Relaxed structures: NiAl2O4

In NiAl2O4, one Al atom in 8 was replaced by Fe or As. All runs used one cell of 28 atoms, in which the atoms and the lattice relaxed.

Fe substituting for Al in NiAl2O4 (I41/amd), 1 in 8, spin-polarized, relaxed in PBEsol:
{"group": "P2/m", "cell": {"a": 5.681, "b": 5.717, "c": 8.061, "beta": 90.48}, "sites": [["Al", "1d", 0.5, 0, 0], ["Al", "1f", 0, 0.5, 0.5], ["Al", "1h", 0.5, 0.5, 0.5], ["Al", "4o", 0.2481, 0.2506, 0.2496], ["Fe", "1a", 0, 0, 0], ["Ni", "2m", 0.2476, 0, 0.624], ["Ni", "2n", 0.2553, 0.5, 0.8774], ["O", "2m", 0.0251, 0, 0.2359], ["O", "2m", 0.4708, 0, 0.2352], ["O", "2n", 0.0252, 0.5, 0.2626], ["O", "2n", 0.4712, 0.5, 0.2633], ["O", "4o", 0.2493, 0.2231, 0.0127], ["O", "4o", 0.2498, 0.2774, 0.4854]]}

As substituting for Al in NiAl2O4 (I41/amd), 1 in 8, spin-polarized, relaxed in PBEsol:
{"group": "P2/m", "cell": {"a": 5.823, "b": 5.708, "c": 8.139, "beta": 91.67}, "sites": [["Al", "1b", 0, 0.5, 0], ["Al", "1e", 0.5, 0.5, 0], ["Al", "1g", 0.5, 0, 0.5], ["Al", "4o", 0.2596, 0.2523, 0.244], ["As", "1c", 0, 0, 0.5], ["Ni", "2m", 0.254, 0, 0.8742], ["Ni", "2n", 0.2378, 0.5, 0.6316], ["O", "2m", 0.0388, 0, 0.2462], ["O", "2m", 0.4733, 0, 0.2645], ["O", "2n", 0.0369, 0.5, 0.2327], ["O", "2n", 0.4783, 0.5, 0.2332], ["O", "4o", 0.2514, 0.2789, 0.011], ["O", "4o", 0.2672, 0.2354, 0.4817]]}

As substituting for Al in NiAl2O4 (I41/amd), 1 in 8, spin-polarized, relaxed in HISS:
{"group": "P2/m", "cell": {"a": 5.858, "b": 5.684, "c": 8.11, "beta": 92.16}, "sites": [["Al", "1b", 0, 0.5, 0], ["Al", "1e", 0.5, 0.5, 0], ["Al", "1g", 0.5, 0, 0.5], ["Al", "4o", 0.2612, 0.2512, 0.2436], ["As", "1c", 0, 0, 0.5], ["Ni", "2m", 0.2503, 0, 0.8738], ["Ni", "2n", 0.243, 0.5, 0.6297], ["O", "2m", 0.0477, 0, 0.2412], ["O", "2m", 0.4749, 0, 0.2639], ["O", "2n", 0.0391, 0.5, 0.2324], ["O", "2n", 0.4786, 0.5, 0.2319], ["O", "4o", 0.2518, 0.2799, 0.0106], ["O", "4o", 0.2724, 0.2358, 0.4788]]}

As substituting for Al in NiAl2O4 (I41/amd), 1 in 8, spin-polarized, relaxed in HSE06:
{"group": "P2/m", "cell": {"a": 5.882, "b": 5.705, "c": 8.143, "beta": 92.21}, "sites": [["Al", "1b", 0, 0.5, 0], ["Al", "1e", 0.5, 0.5, 0], ["Al", "1g", 0.5, 0, 0.5], ["Al", "4o", 0.261, 0.2512, 0.2435], ["As", "1c", 0, 0, 0.5], ["Ni", "2m", 0.2511, 0, 0.8734], ["Ni", "2n", 0.2424, 0.5, 0.63], ["O", "2m", 0.0474, 0, 0.2408], ["O", "2m", 0.4744, 0, 0.2641], ["O", "2n", 0.0392, 0.5, 0.2322], ["O", "2n", 0.4787, 0.5, 0.232], ["O", "4o", 0.2518, 0.2797, 0.0105], ["O", "4o", 0.2727, 0.2364, 0.4788]]}
